Crystal record: BeAgGaS3 (P-1)

The starting structure is that of LiBeBO3 (P-1), with B replaced by Ga and O replaced by S and Li replaced by Ag.

The geometry is from LDA (GPAW, 500 eV cutoff) under symmetry constraints. Single-point runs followed with the hybrid HSE06@PBE (GPAW) and PBE (VASP).

Computing times, on virtual CPUs of a shared server
Method | k-points | One run
LDA (GPAW) | 5×5×4 | 2.5 min on 4 CPUs
PBE (VASP) | 5×5×4 | not given
HSE06@PBE (GPAW) | 3×3×2 | 2.3 min on 2 CPUs
One run is the wall time to compute the 12-atom cell from scratch, at fixed geometry with those k-points, plus any analysis of its bands, orbitals and charges, which differs between methods.

The formation energy's elemental references include the S8 molecule. In LDA, the valence edge lies off the points of symmetry and was only roughly located, which at times puts the hole mass 10% or more off.

The crystal is triclinic (P-1). Its primitive cell in extended XYZ format, in Å:
12
Lattice="3.2453 -5.565 0.1683 -6.4529 -0.0444 -0.2546 0.2691 3.4793 -6.2829" pbc="T T T"
Be 1.24 -1.863 -0.761
Be -4.178 -0.267 -5.609
S -4.514 -0.28 -2.003
S 1.576 -1.851 -4.366
S -0.81 -2.081 -1.453
S -2.128 -0.049 -4.916
S 2.197 -3.674 -1.19
S -5.136 1.544 -5.179
Ga -2.031 -3.979 -0.951
Ga -0.907 1.849 -5.419
Ag -2.119 -0.125 -2.248
Ag -0.819 -2.006 -4.121

Be has 4 S at 2.03 to 2.17 Å; Ga has 4 S at 2.20 to 2.39 Å.

At 0 K, LDA finds no imaginary vibration at the zone centre.

Band gap (eV): LDA gives 1.84, HSE06@PBE gives 3.12, PBE gives 2.06
Formation energy (eV/atom): LDA gives −0.652
Volume per atom (Å³): LDA gives 18.83
Bulk modulus (GPa): LDA gives 63
Harmonic-mean electron mass (m_e): LDA gives 0.220, PBE gives 0.238
Harmonic-mean hole mass (m_e): LDA gives 1.33, PBE gives 1.42
Shear modulus (GPa): LDA gives 22
Debye temperature from elasticity (K): LDA gives 286

In LDA the gap is indirect; the valence edge is mainly S p. The machine-learned potential SevenNet-l3i5 has no result, as it relaxes the parent to another structure.